Computed properties of BaSrScSbO6 (F-43m)

BaSrScSbO6 was built from Ba2ScSbO6 (Fm-3m) by replacing 50% of the Ba by Sr in an ordered pattern.

Method
Structure relaxed by r2SCAN in our DFT code. Also run on that structure: the hybrid HSE06 (our DFT code). Relaxed separately: PBEsol (our DFT code) and the machine-learned potential MACE-MPA-0.

Computing times, on virtual CPUs of a shared AMD EPYC server
Method | k-points | One run
r2SCAN (our DFT code) | 5×5×5 | 24 s on 1 CPU
PBEsol (our DFT code) | 5×5×5 | 17 s on 1 CPU
r2SCAN+D3(BJ) (our DFT code) | 5×5×5 | 12 s on 1 CPU
HSE06 (our DFT code) | 3×3×3 | 36 s on 1 CPU
DSH (VASP) | 3×3×3 | not given
HSE06+BSE (VASP) | 5×5×5 | not given
MACE-MPA-0 | n/a | under 1 s on 1 CPU
One run is the wall time to compute the 10-atom cell from scratch, at fixed geometry with those k-points, plus any analysis of its bands, orbitals and charges, which differs between methods. One run of DSH (VASP) leaves out the run for its permittivity. The time of a method with +BSE in its name includes its semilocal bands and screening, but not the run whose gap it borrows.

Spin-orbit coupling is left out of the properties listed below, though the crystal holds Sb. A static permittivity above about 25 can be sensitive to the pseudopotential for Ba. Programs then differ by 10 to 40%, and two that agree can share an error.

Structure
The crystal is cubic, F-43m (No. 216), with a = 8.146 Å. Its sites are O 24f (0, 0, 0.257); Sc 4a (0, 0, 0); Sb 4b (0, 0, 1/2); Sr 4d (1/4, 1/4, 3/4); Ba 4c (1/4, 1/4, 1/4). Sc has 6 O at 2.09 Å; Sb has 6 O at 1.98 Å.

Properties
Property | r2SCAN | HSE06 | PBEsol | MACE-MPA-0
Band gap (eV) | 4.42 | 5.58 | 3.73 | n/a
Formation energy (eV/atom) | −2.952 | n/a | −2.768 | −2.831
Volume per atom (Å³) | 13.51 | n/a | 13.38 | 13.93
Mean static permittivity | 28.2 | n/a | 36.5 | n/a
Bulk modulus (GPa) | n/a | n/a | 153 | 140
Harmonic-mean electron mass (m_e) | 0.573 | n/a | 0.580 | n/a

In r2SCAN the gap is indirect; the valence edge is mainly O p; the conduction edge is mainly Sc d and Sb s. The hybrid DSH in the program VASP disagrees on the band gap, giving 6.99 eV. Excitons were added by the Bethe-Salpeter equation (HSE06+BSE, in VASP), on PBEsol bands moved rigidly to the gap of HSE06. The equation's k-mesh and limited bands can put its refractive index 5% off, or 10% near the absorption edge. HSE06's gap is often 1 to 3 eV too narrow in a wide-gap crystal, and about 1 eV in a thin film, which puts the excitons too low by as much, and an index up to 15% too high. In HSE06+BSE, the mean refractive index at 589 nm is 2.10.

Stability
At 0 K, r2SCAN finds it unstable, with imaginary vibration at the zone centre (down to 66i cm⁻¹).